Computed properties of CsKLi4AsP (Pmm2)

CsKLi4AsP was built from CsRbLi4As2 (Pmm2) by replacing 50% of the As by P in an ordered pattern, then replacing Rb by K.

How was it computed?
HSE06: hybrid DFT (our DFT code), gave the structure
r2SCAN: meta-GGA DFT (our DFT code), relaxed for itself
PET-MAD-S 1.6+D3(BJ): machine-learned potential, relaxed for itself

Computing times, on virtual CPUs of a shared AMD EPYC server
Method | k-points | One run
HSE06 (our DFT code) | 5×4×4 | 74 s on 2 CPUs
r2SCAN (our DFT code) | 5×4×4 | 52 s on 1 CPU
r2SCAN+rVV10 (our DFT code) | 5×4×4 | 28 s on 1 CPU
DD-RSH-CAM (VASP) | 3×2×2 | not given
PET-MAD-S 1.6+D3(BJ) | n/a | under 1 s on 1 CPU
One run is the wall time to compute the 8-atom cell from scratch, at fixed geometry with those k-points, plus any analysis of its bands, orbitals and charges, which differs between methods. One run of DD-RSH-CAM (VASP) leaves out the run for its permittivity.

The formation energy's elemental references include orthorhombic P.

Where are the atoms?
The crystal is orthorhombic (Pmm2). Its primitive cell in extended XYZ format, in Å:
8
Lattice="4.3988 0 0 0 6.8219 0 0 0 6.5109" pbc="T T T"
Li 0 1.321 3.358
Li 0 5.501 3.358
Li 2.199 2.164 4.438
Li 2.199 4.658 4.438
P 0 3.411 4.781
As 2.199 0 2.997
K 2.199 3.411 1.239
Cs 0 0 6.507

What is known of its stability?
At 0 K, HSE06 finds no imaginary vibration at the zone centre.

What does the calculation predict?
Property | HSE06 | r2SCAN | PET-MAD-S 1.6+D3(BJ)
Band gap (eV) | 1.32 | 1.10 | n/a
Formation energy (eV/atom) | −0.624 | −0.675 | −0.697
Volume per atom (Å³) | 24.42 | 24.55 | 23.64
Bulk modulus (GPa) | n/a | n/a | 22
Harmonic-mean electron mass (m_e) | n/a | 0.300 | n/a
Shear modulus (GPa) | n/a | n/a | 15

In HSE06 the gap is direct. The hybrid DD-RSH-CAM in the program VASP disagrees on the band gap, giving 1.77 eV. All-electron PBEsol in the program Elk disagrees on the band gap, giving 0.66 eV. r2SCAN-L in the program VASP has no result, as its relaxation didn't settle in 14 steps.